SiCN2H5BrCl2 (Pmm2)

This crystal was built from PbCN2H5I3 (Pmm2) by replacing I by Br, then replacing 66.7% of the Br by Cl in an ordered pattern, then replacing Pb by Si.

Method
The geometry is from r2SCAN (VASP, 520 eV cutoff) under symmetry constraints. Single-point runs followed with the hybrid HSE06@PBE (GPAW).

Computing times, on virtual CPUs of a shared server
Method | k-points | One run
r2SCAN (VASP) | 5×5×5 | not given
r2SCAN (GPAW) | 5×5×5 | 6.4 min on 8 CPUs
HSE06@PBE (GPAW) | 3×3×3 | 1.7 min on 2 CPUs
One run is the wall time to compute the 12-atom cell from scratch, at fixed geometry with those k-points, plus any analysis of its bands, orbitals and charges, which differs between methods.

An atom moved by 0.9 Å as the cell relaxed, so its bonds may not be those that it was built with. A machine-learned potential finds that this structure, once disturbed, distorts and gains at least 68 meV per atom. The formation energy's elemental references include the Br2 molecule and diamond-cubic C.

Structure
data_SiCN2H5BrCl2
_symmetry_space_group_name_H-M 'Pmm2'
_symmetry_Int_Tables_number 25
_cell_length_a 5.462
_cell_length_b 5.707
_cell_length_c 5.888
_cell_angle_alpha 90
_cell_angle_beta 90
_cell_angle_gamma 90
loop_
_atom_site_label
_atom_site_fract_x
_atom_site_fract_y
_atom_site_fract_z
H1 0.5 0.2757 0.2818
H2 0.5 0.5 0.7384
H3 0.5 0.1576 0.5565
C1 0.5 0.5 0.5546
N1 0.5 0.2977 0.4525
Cl1 0 0.5 0.9186
Br1 0 0 0.3189
Cl2 0.5 0 0.9239
Si1 0 0 0.9322

Properties
Property | Method and value
Band gap (eV) | r2SCAN gives 1.54, HSE06@PBE gives 2.08
Formation energy (eV/atom) | r2SCAN gives −0.434
Volume per atom (Å³) | r2SCAN gives 15.29
Harmonic-mean electron mass (m_e) | r2SCAN gives 0.320

In r2SCAN the gap is direct; the valence edge is mainly Cl p and Si s; the conduction edge is mainly Si p. Local-orbital PBEsol in the program SIESTA disagrees on the band gap, giving 1.01 eV. TASK in the program GPAW has no result, as it didn't converge within the allowed steps.

Stability
At 0 K, the machine-learned potential PET-OMat-S+D3(BJ) finds it unstable, with imaginary vibration at the zone centre (down to 242i cm⁻¹).